Computed properties of Cu2MgSiSe2Te2 (Fmm2)

Cu2MgSiSe2Te2 was built from Cu2ZnSiSe2Te2 (Fmm2) by replacing Zn by Mg.

Structure relaxed by HSE06 in our DFT code. Relaxed separately: r2SCAN (our DFT code) and PBEsol+U (VASP; U = 4 eV on Mn d, U = 7 eV on Cu d, U = 5 eV on Zn d).

Computing times, on virtual CPUs of a shared AMD EPYC server
Method | k-points | One run
HSE06 (our DFT code) | 5×5×5 | 93 s on 4 CPUs
r2SCAN (our DFT code) | 5×5×5 | 98 s on 1 CPU
PBEsol+U (VASP) | 5×5×5 | not given
revTPSS (VASP) | 5×5×5 | not given
HISS (our DFT code) | 3×3×3 | 1.7 min on 1 CPU
G0W0@HSE06 (VASP) | 2×2×2 | not given
evGW@r2SCAN (VASP) | 2×2×2 | not given
One run is the wall time to compute the 8-atom cell from scratch, at fixed geometry with those k-points, plus any analysis of its bands, orbitals and charges, which differs between methods. Semilocal runs correct the energies, forces and stresses of HISS (our DFT code) for a coarse k-mesh, and a single run's time leaves them out.

Spin-orbit coupling is left out of the properties listed below, though the crystal holds Te.

The crystal is orthorhombic (Fmm2). Its primitive cell in JSON:
{"lattice_angstrom": [[-5.6797, 4.2208, 0.0], [-5.6797, 0.0, 4.1727], [0.0, 4.2208, 4.1727]], "species": ["Si", "Cu", "Cu", "Mg", "Se", "Se", "Te", "Te"], "fractional": [[0.2672, 0.2672, 0.7328], [0.4992, 0.4992, 0.0008], [0.9992, 0.9992, 0.5008], [0.7787, 0.7787, 0.2213], [0.6119, 0.1676, 0.3881], [0.1676, 0.6119, 0.8324], [0.3675, 0.8974, 0.1026], [0.8974, 0.3675, 0.6325]]}

Property | Method and value
Band gap (eV) | HSE06 gives 1.51, r2SCAN gives 0.91, PBEsol+U gives 0.85
Formation energy (eV/atom) | HSE06 gives −0.530, r2SCAN gives −0.470
Volume per atom (Å³) | HSE06 gives 25.01, r2SCAN gives 24.72, PBEsol+U gives 24.35
Harmonic-mean electron mass (m_e) | r2SCAN gives 0.164, PBEsol+U gives 0.140

In HSE06 the gap is direct. evGW@r2SCAN tends to overestimate gaps. The self-consistent evGW@r2SCAN in the program VASP gives a band gap of 1.38 eV. Local-orbital PBEsol in the program SIESTA disagrees on the formation energy, giving −0.285 eV/atom. The hybrid HISS in our DFT code disagrees on the band gap, giving 1.95 eV.

At 0 K, HSE06 finds no imaginary vibration at the zone centre.